Relaxed structures: MgZn5SSe5

One point defect at a time was put into MgZn5SSe5: Mg-on-Zn antisite (site 4 of 5); Se vacancy (site 3 of 5). The perfect cell has 24 atoms. Its lattice was held, and the atoms relaxed.

A neutral Mg-on-Zn antisite (site 4 of 5) in MgZn5SSe5 (Pm), 24-atom cell, relaxed in HSE06:
24
Lattice="0 -8.0472 0 -6.9826 4.0236 0.0035 0.0049 4.0236 -9.8654" pbc="T T T"
Zn -6.968 -0.008 -9.81
Zn -6.968 4.031 -9.81
Se -3.46 2.012 -7.455
Se 0.001 -4.065 -7.357
Se -3.513 -2.012 -7.424
Se 0.001 0.041 -7.357
Zn -2.337 0.001 -6.625
Zn -2.337 4.023 -6.625
Zn -5.8 -2.012 -6.482
Mg -5.79 2.012 -6.459
Se -2.392 -4.026 -4.17
Se -2.392 0.002 -4.17
S -5.755 -2.012 -4.117
S -5.758 2.012 -4.031
Mg -1.09 -6.035 -3.319
Mg -1.106 -2.012 -3.316
Zn -4.705 -0.01 -3.327
Zn -4.705 4.034 -3.327
Se -4.674 -4.019 -0.855
Se -4.674 -0.005 -0.855
Se -1.154 -6.035 -0.754
Se -1.154 -2.012 -0.771
Zn -3.499 -2.012 -0.038
Zn -3.512 2.012 -0.025

A neutral Mg-on-Zn antisite (site 4 of 5) in MgZn5SSe5 (Pm), 24-atom cell, relaxed in PBEsol:
24
Lattice="0 -7.9579 0 -6.9128 3.9789 0.0036 0.0051 3.9789 -9.7633" pbc="T T T"
Zn -6.894 -0.009 -9.703
Zn -6.894 3.988 -9.703
Se -3.483 -1.989 -7.355
Se -3.416 1.989 -7.392
Se -0.002 -4.029 -7.28
Se -0.002 0.05 -7.28
Zn -2.317 -0.001 -6.568
Zn -2.317 3.98 -6.568
Zn -5.738 -1.989 -6.41
Mg -5.725 1.989 -6.382
Se -2.386 -3.984 -4.143
S -5.679 -1.989 -4.078
Se -2.386 0.005 -4.143
S -5.684 1.989 -3.965
Mg -1.075 -5.968 -3.282
Mg -1.099 -1.989 -3.283
Zn -4.66 -0.014 -3.289
Zn -4.66 3.993 -3.289
Se -4.628 -3.973 -0.846
Se -1.141 -1.989 -0.75
Se -4.628 -0.006 -0.846
Se -1.143 -5.968 -0.725
Zn -3.463 -1.989 -0.045
Zn -3.481 1.989 -0.029

A neutral Mg-on-Zn antisite (site 4 of 5) in MgZn5SSe5 (Pm), 24-atom cell, relaxed in r2SCAN:
24
Lattice="0 -8.0032 0 -6.9455 4.0016 0.004 0.0056 4.0016 -9.813" pbc="T T T"
Zn -6.928 -0.009 -9.754
Zn -6.928 4.01 -9.754
Se -3.496 -2.001 -7.388
Se -3.437 2.001 -7.422
Se 0.001 -4.047 -7.317
Se 0.001 0.045 -7.317
Zn -2.326 0.001 -6.596
Zn -2.326 4.001 -6.596
Zn -5.766 -2.001 -6.446
Mg -5.755 2.001 -6.423
Se -2.386 -4.005 -4.155
Se -2.386 0.003 -4.155
S -5.717 -2.001 -4.096
S -5.72 2.001 -3.999
Mg -1.085 -6.002 -3.299
Mg -1.103 -2.001 -3.298
Zn -4.68 -0.012 -3.308
Zn -4.68 4.013 -3.308
Se -4.649 -3.996 -0.85
Se -1.147 -2.001 -0.761
Se -4.649 -0.005 -0.85
Se -1.147 -6.002 -0.74
Zn -3.479 -2.001 -0.04
Zn -3.495 2.001 -0.026

A neutral Se vacancy (site 3 of 5) in MgZn5SSe5 (Pm), 24-atom cell, relaxed in HSE06:
23
Lattice="0 -8.0472 0 -6.9826 4.0236 0.0035 0.0049 4.0236 -9.8654" pbc="T T T"
Zn -6.972 4.024 -9.807
Zn -6.739 0 -9.144
Se -3.519 -1.948 -7.481
Se -3.519 1.948 -7.481
Se -6.882 4.024 -7.341
Zn -5.9 -1.702 -6.714
Zn -5.9 1.702 -6.714
Zn -2.231 0 -6.604
Zn -2.876 4.024 -6.455
S -5.797 -1.962 -4.269
S -5.797 1.962 -4.269
Se -2.373 0 -4.157
Se -2.395 -4.024 -4.097
Zn -4.732 0 -3.394
Zn -4.802 4.024 -3.406
Mg -1.049 -6.071 -3.243
Mg -1.049 -1.977 -3.243
Se -4.671 -4.024 -0.875
Se -4.655 0 -0.91
Se -1.021 -6.146 -0.643
Se -1.021 -1.901 -0.643
Zn -3.424 -2.012 -0.132
Zn -3.424 2.012 -0.132

A neutral Se vacancy (site 3 of 5) in MgZn5SSe5 (Pm), 24-atom cell, relaxed in PBEsol:
23
Lattice="0 -7.9579 0 -6.9128 3.9789 0.0036 0.0051 3.9789 -9.7633" pbc="T T T"
Zn -6.901 3.979 -9.694
Zn -6.64 0 -8.967
Se -3.489 -1.917 -7.421
Se -3.489 1.917 -7.421
Se -6.796 3.979 -7.256
Zn -5.847 -1.649 -6.668
Zn -5.847 1.649 -6.668
Zn -2.199 0 -6.549
Zn -2.877 3.979 -6.388
S -5.732 -1.934 -4.253
S -5.732 1.934 -4.253
Se -2.367 0 -4.128
Se -2.39 -3.979 -4.05
Zn -4.695 0 -3.368
Zn -4.773 3.979 -3.393
Mg -1.033 -6.009 -3.191
Mg -1.033 -1.949 -3.191
Se -4.636 -3.979 -0.87
Se -4.611 0 -0.909
Se -0.991 -6.102 -0.592
Se -0.991 -1.856 -0.592
Zn -3.385 -1.991 -0.143
Zn -3.385 1.991 -0.143

A neutral Se vacancy (site 3 of 5) in MgZn5SSe5 (Pm), 24-atom cell, relaxed in r2SCAN:
23
Lattice="0 -8.0032 0 -6.9455 4.0016 0.004 0.0056 4.0016 -9.813" pbc="T T T"
Zn -6.931 4.002 -9.744
Zn -6.684 0 -9.047
Se -3.501 -1.933 -7.447
Se -3.501 1.933 -7.447
Se -6.834 4.002 -7.295
Zn -5.876 -1.657 -6.7
Zn -5.876 1.657 -6.7
Zn -2.21 0 -6.574
Zn -2.899 4.002 -6.414
S -5.763 -1.946 -4.262
S -5.763 1.946 -4.262
Se -2.39 -4.002 -4.075
Se -2.365 0 -4.14
Zn -4.709 0 -3.381
Zn -4.785 4.002 -3.399
Mg -1.041 -6.038 -3.218
Mg -1.041 -1.965 -3.218
Se -4.647 -4.002 -0.871
Se -4.629 0 -0.909
Se -1.005 -6.12 -0.619
Se -1.005 -1.883 -0.619
Zn -3.401 -2.001 -0.135
Zn -3.401 2.001 -0.135
